Relaxed structures: NaAgF2

In NaAgF2, every Ag atom was replaced by Cu or Au. Each began in the structure of NaAgF2, and the atoms and the lattice relaxed within its symmetry.

NaAgF2 (P63/mmc), relaxed in PBEsol+D3(BJ) (GPAW):
{"group": "P6_3/mmc", "cell": {"a": 3.17, "c": 11.679}, "sites": [["Ag", "2c", "1/3", "2/3", 0.25], ["F", "4f", "1/3", "2/3", 0.6107], ["Na", "2a", 0, 0, 0]]}

NaAgF2 (P63/mmc), relaxed in r2SCAN+rVV10 (VASP):
{"group": "P6_3/mmc", "cell": {"a": 3.193, "c": 11.662}, "sites": [["Ag", "2c", "1/3", "2/3", 0.25], ["F", "4f", "1/3", "2/3", 0.6096], ["Na", "2a", 0, 0, 0]]}

NaAgF2 (P63/mmc), relaxed in vdW-DF (SIESTA):
{"group": "P6_3/mmc", "cell": {"a": 3.395, "c": 11.935}, "sites": [["Ag", "2c", "1/3", "2/3", 0.25], ["F", "4f", "1/3", "2/3", 0.61], ["Na", "2a", 0, 0, 0]]}

NaCuF2 (P63/mmc), unstable to distortion according to a learned potential, relaxed in PBEsol (VASP):
{"group": "P6_3/mmc", "cell": {"a": 3.099, "c": 11.059}, "sites": [["Cu", "2c", "1/3", "2/3", 0.25], ["F", "4f", "1/3", "2/3", 0.6228], ["Na", "2a", 0, 0, 0]]}

NaCuF2 (P63/mmc), unstable to distortion according to a learned potential, relaxed in vdW-DF (SIESTA):
{"group": "P6_3/mmc", "cell": {"a": 3.247, "c": 11.363}, "sites": [["Cu", "2c", "1/3", "2/3", 0.25], ["F", "4f", "1/3", "2/3", 0.62], ["Na", "2a", 0, 0, 0]]}

NaAuF2 (P63/mmc), unstable to distortion according to a learned potential, relaxed in PBEsol (VASP):
{"group": "P6_3/mmc", "cell": {"a": 3.029, "c": 12.953}, "sites": [["Au", "2c", "1/3", "2/3", 0.25], ["F", "4f", "1/3", "2/3", 0.6051], ["Na", "2a", 0, 0, 0]]}

NaAuF2 (P63/mmc), unstable to distortion according to a learned potential, relaxed in PBEsol+D3(BJ) (GPAW):
{"group": "P6_3/mmc", "cell": {"a": 2.997, "c": 12.911}, "sites": [["Au", "2c", "1/3", "2/3", 0.25], ["F", "4f", "1/3", "2/3", 0.6046], ["Na", "2a", 0, 0, 0]]}

NaAuF2 (P63/mmc), unstable to distortion according to a learned potential, relaxed in r2SCAN+rVV10 (VASP):
{"group": "P6_3/mmc", "cell": {"a": 3.04, "c": 12.769}, "sites": [["Au", "2c", "1/3", "2/3", 0.25], ["F", "4f", "1/3", "2/3", 0.6037], ["Na", "2a", 0, 0, 0]]}

NaAuF2 (P63/mmc), unstable to distortion according to a learned potential, relaxed in vdW-DF (SIESTA):
{"group": "P6_3/mmc", "cell": {"a": 3.273, "c": 12.769}, "sites": [["Au", "2c", "1/3", "2/3", 0.25], ["F", "4f", "1/3", "2/3", 0.6035], ["Na", "2a", 0, 0, 0]]}

NaAuF2 (P63/mmc), held on the lattice of NaAgF2, relaxed in r2SCAN (VASP):
{"group": "P6_3/mmc", "cell": {"a": 3.225, "c": 11.659}, "sites": [["Au", "2c", "1/3", "2/3", 0.25], ["F", "4f", "1/3", "2/3", 0.6028], ["Na", "2a", 0, 0, 0]]}

NaAuF2 (P63/mmc), held on the lattice of NaAgF2, relaxed in PBEsol (VASP):
{"group": "P6_3/mmc", "cell": {"a": 3.224, "c": 11.692}, "sites": [["Au", "2c", "1/3", "2/3", 0.25], ["F", "4f", "1/3", "2/3", 0.6042], ["Na", "2a", 0, 0, 0]]}

NaAuF2 (P63/mmc), held on the lattice of NaAgF2, relaxed in vdW-DF (SIESTA):
{"group": "P6_3/mmc", "cell": {"a": 3.395, "c": 11.937}, "sites": [["Au", "2c", "1/3", "2/3", 0.25], ["F", "4f", "1/3", "2/3", 0.6031], ["Na", "2a", 0, 0, 0]]}
